Cr2MnZnF8 (C2/m)

The starting structure is a calculated one from the Alexandria database (agm004910923).

How was it computed?
Our DFT code relaxed the cell in r2SCAN, with our DFT code's soft PAW datasets, plane waves to 500 eV, Gaussian smearing of 0.02 eV. That geometry also served for the hybrid HSE06 (our DFT code). A copy was also relaxed with PBEsol (our DFT code).

Computing times, on virtual CPUs of a shared AMD EPYC server
Method | k-points | One run
r2SCAN (our DFT code) | 5×5×4 | 90 s on 2 CPUs
r2SCAN (VASP) | 5×5×4 | not given
PBEsol (our DFT code) | 5×5×4 | 84 s on 1 CPU
r2SCAN+rVV10 (our DFT code) | 5×5×4 | 69 s on 1 CPU
HSE06 (our DFT code) | 3×3×2 | 76 s on 1 CPU
HISS (our DFT code) | 3×3×2 | 81 s on 1 CPU
HSE06 (VASP) | 3×3×2 | not given
PBEsol+DMFT (w2dynamics) | 8×8×6 | not given
One run is the wall time to compute the 12-atom cell from scratch, at fixed geometry with those k-points, plus any analysis of its bands, orbitals and charges, which differs between methods. DMFT's k-points and times are for primitive cells, which can have fewer atoms, and one run covers its bands and all the iterations of its loop.

The formation energy's elemental references include antiferromagnetic fcc Mn. Bulk Cr2MnZnF8 was computed with parallel spins. At its relaxed geometry under PBEsol, the lower of two antiparallel starts ends about 25 meV per magnetic atom lower, so the moment, gap and stability given are not the ground state's.

Where are the atoms?
The crystal is monoclinic (C2/m). Its primitive cell in extended XYZ format, in Å:
12
Lattice="3.4205 -3.3003 -0.0296 3.4205 3.3003 -0.0296 -0.5186 0 6.6961" pbc="T T T"
F 1.967 0 0.123
F 4.355 0 6.514
F 1.783 0 3.521
F 4.54 0 3.116
F 3.294 -1.993 1.595
F 3.029 1.993 5.042
F 3.029 -1.993 5.042
F 3.294 1.993 1.595
Cr 3.261 0 1.611
Cr 3.062 0 5.026
Mn -0.259 0 3.348
Zn 0 0 0

What does the calculation predict?
Property | r2SCAN | HSE06 | PBEsol
Band gap (eV) | 1.33 | 3.11 | 0.64
Formation energy (eV/atom) | −2.710 | n/a | −2.175
Spin moment per atom (μB) | 1.08 | 1.08 | 1.08
Volume per atom (Å³) | 12.59 | n/a | 12.55
Bulk modulus (GPa) | n/a | n/a | 86

In r2SCAN the valence edge is mainly Cr d. The hybrid HISS in our DFT code disagrees on the band gap, giving 4.31 eV. Dynamical mean-field theory (PBEsol+DMFT in w2dynamics; U = 5.7 eV and J = 0.7 eV on Cr d; U = 6.8 eV and J = 0.76 eV on Mn d; a static U of 12 eV on F p) describes the paramagnet at 600 K. Such results depend on U and J, and a gap is typically 0.6 eV off. The paramagnet is an insulator, whose states are 91% Cr and Mn d just below the gap and 83% just above. It has a gap of about 4.2 eV and unscreened d moments of up to 4.9 μB.

What is known of its stability?
At 0 K, PBEsol finds no imaginary vibration at the zone centre.